Relaxed structures: MoRhP

Films of MoRhP with (010) faces were cut to different thicknesses. Each has the bulk's composition, and bare surfaces. The in-plane lattice was held at the bulk's, and all atoms relaxed.

MoRhP (Pnma), relaxed in r2SCAN+rVV10:
{"group": "Pnma", "cell": {"a": 5.929, "b": 3.908, "c": 6.967}, "sites": [["Mo", "4c", 0.0329, 0.25, 0.8354], ["P", "4c", 0.2483, 0.25, 0.1148], ["Rh", "4c", 0.1374, 0.25, 0.4277]]}

The (010) surface of MoRhP (Pnma), 3.9 Å film, relaxed in r2SCAN:
12
Lattice="6.9817 0 0 0 5.9434 0 0 0 14.9476" pbc="T T F"
Rh 6.73 1.979 6.163
Rh 3.742 4.951 6.163
P 3.652 1.289 6.457
P 6.821 4.261 6.457
Mo 1.392 0.102 7.136
Mo 2.098 3.074 7.136
Mo 4.883 2.87 7.812
Mo 5.589 5.841 7.812
P 0.161 1.682 8.491
P 3.33 4.654 8.491
Rh 3.239 0.992 8.784
Rh 0.251 3.964 8.784

The (010) surface of MoRhP (Pnma), 3.9 Å film, relaxed in PBEsol:
12
Lattice="6.965 0 0 0 5.8961 0 0 0 14.9476" pbc="T T F"
Rh 6.696 1.946 6.16
Rh 3.752 4.894 6.16
P 3.687 1.272 6.485
P 6.76 4.22 6.485
Mo 1.411 0.057 7.108
Mo 2.072 3.005 7.108
Mo 4.893 2.891 7.839
Mo 5.554 5.839 7.839
P 0.205 1.676 8.462
P 3.278 4.624 8.462
Rh 3.213 1.002 8.788
Rh 0.269 3.95 8.788

The (010) surface of MoRhP (Pnma), 3.9 Å film, relaxed in r2SCAN+rVV10:
12
Lattice="6.9658 0 0 0 5.9292 0 0 0 14.9476" pbc="T T F"
Rh 6.689 1.97 6.175
Rh 3.759 4.935 6.175
P 3.677 1.291 6.459
P 6.772 4.256 6.459
Mo 1.393 0.094 7.097
Mo 2.09 3.058 7.097
Mo 4.876 2.871 7.85
Mo 5.573 5.835 7.85
P 0.194 1.674 8.489
P 3.289 4.638 8.489
Rh 3.207 0.994 8.773
Rh 0.276 3.959 8.773

The (010) surface of MoRhP (Pnma), 5.8 Å film, relaxed in r2SCAN:
18
Lattice="6.9817 0 0 0 5.9434 0 0 0 16.8952" pbc="T T F"
P 3.944 1.483 6.246
P 6.529 4.454 6.246
Rh 6.126 2.173 6.444
Rh 4.347 5.144 6.444
Mo 2.15 2.785 6.952
Mo 1.341 5.756 6.952
Mo 5.843 0.114 8.448
Rh 3.361 0.8 8.448
P 0.646 1.553 8.448
Mo 4.629 3.086 8.448
Rh 0.13 3.771 8.448
P 2.844 4.525 8.448
Mo 2.15 2.785 9.943
Mo 1.341 5.756 9.943
Rh 6.126 2.173 10.452
Rh 4.347 5.144 10.452
P 3.944 1.483 10.649
P 6.529 4.454 10.649

The (010) surface of MoRhP (Pnma), 5.8 Å film, relaxed in PBEsol:
18
Lattice="6.965 0 0 0 5.8961 0 0 0 16.8952" pbc="T T F"
P 4.084 1.509 6.335
P 6.364 4.457 6.335
Rh 6.292 2.112 6.461
Rh 4.156 5.061 6.461
Mo 2.186 2.753 6.95
Mo 1.297 5.701 6.95
Mo 5.771 0.127 8.448
Rh 3.313 0.813 8.448
P 0.653 1.536 8.448
Mo 4.677 3.076 8.448
Rh 0.17 3.761 8.448
P 2.829 4.484 8.448
Mo 2.186 2.753 9.945
Mo 1.297 5.701 9.945
Rh 6.292 2.112 10.434
Rh 4.156 5.061 10.434
P 4.084 1.509 10.56
P 6.364 4.457 10.56

The (010) surface of MoRhP (Pnma), 5.8 Å film, relaxed in r2SCAN+rVV10:
18
Lattice="6.9658 0 0 0 5.9292 0 0 0 16.8952" pbc="T T F"
P 3.96 1.487 6.26
P 6.489 4.452 6.26
Rh 6.148 2.155 6.447
Rh 4.3 5.12 6.447
Mo 2.152 2.782 6.948
Mo 1.331 5.746 6.948
Mo 5.817 0.111 8.448
Rh 3.344 0.802 8.448
P 0.644 1.548 8.448
Mo 4.632 3.076 8.448
Rh 0.139 3.766 8.448
P 2.839 4.513 8.448
Mo 2.152 2.782 9.947
Mo 1.331 5.746 9.947
Rh 6.148 2.155 10.448
Rh 4.3 5.12 10.448
P 3.96 1.487 10.636
P 6.489 4.452 10.636

The (010) surface of MoRhP (Pnma), 7.8 Å film, relaxed in r2SCAN:
24
Lattice="6.9817 0 0 0 5.9434 0 0 0 18.8429" pbc="T T F"
P 4.276 1.544 6.508
Rh 6.522 2.199 6.499
P 6.197 4.516 6.508
Rh 3.951 5.171 6.499
Mo 2.235 2.737 6.691
Mo 1.256 5.708 6.691
Mo 5.774 0.178 8.365
P 0.785 1.51 8.361
Mo 4.699 3.15 8.365
P 2.706 4.482 8.361
Rh 3.031 0.888 8.538
Rh 0.459 3.86 8.538
Rh 6.522 2.084 10.305
Rh 3.95 5.056 10.305
P 4.276 1.461 10.481
Mo 2.283 2.794 10.477
P 6.196 4.433 10.481
Mo 1.208 5.765 10.477
Mo 5.726 0.235 12.152
Mo 4.746 3.207 12.152
Rh 3.031 0.772 12.344
P 0.785 1.428 12.335
Rh 0.46 3.744 12.344
P 2.706 4.399 12.335

The (010) surface of MoRhP (Pnma), 7.8 Å film, relaxed in PBEsol:
24
Lattice="6.965 0 0 0 5.8961 0 0 0 18.8429" pbc="T T F"
P 4.289 1.53 6.513
Rh 6.524 2.178 6.52
P 6.158 4.478 6.513
Rh 3.923 5.126 6.52
Mo 2.241 2.716 6.704
Mo 1.241 5.664 6.704
Mo 5.745 0.177 8.373
P 0.791 1.494 8.382
Mo 4.702 3.125 8.373
P 2.692 4.442 8.382
Rh 3.027 0.883 8.538
Rh 0.456 3.831 8.538
Rh 6.509 2.065 10.305
Rh 3.938 5.013 10.305
P 4.273 1.454 10.461
Mo 2.263 2.771 10.47
P 6.174 4.402 10.461
Mo 1.22 5.719 10.47
Mo 5.724 0.232 12.139
Mo 4.724 3.18 12.139
Rh 3.042 0.77 12.323
P 0.807 1.418 12.33
Rh 0.441 3.718 12.323
P 2.676 4.366 12.33

The (010) surface of MoRhP (Pnma), 7.8 Å film, relaxed in r2SCAN+rVV10:
24
Lattice="6.9658 0 0 0 5.9292 0 0 0 18.8429" pbc="T T F"
P 4.261 1.541 6.506
Rh 6.503 2.188 6.507
P 6.188 4.506 6.506
Rh 3.945 5.152 6.507
Mo 2.226 2.734 6.689
Mo 1.257 5.699 6.689
Mo 5.761 0.175 8.378
P 0.785 1.502 8.37
Mo 4.687 3.14 8.378
P 2.698 4.467 8.37
Rh 3.027 0.882 8.532
Rh 0.456 3.847 8.532
Rh 6.51 2.083 10.311
Rh 3.939 5.047 10.311
P 4.268 1.462 10.473
Mo 2.278 2.789 10.465
P 6.181 4.427 10.473
Mo 1.204 5.754 10.465
Mo 5.709 0.231 12.154
Mo 4.74 3.195 12.154
Rh 3.02 0.777 12.335
P 0.778 1.423 12.337
Rh 0.462 3.741 12.335
P 2.705 4.388 12.337
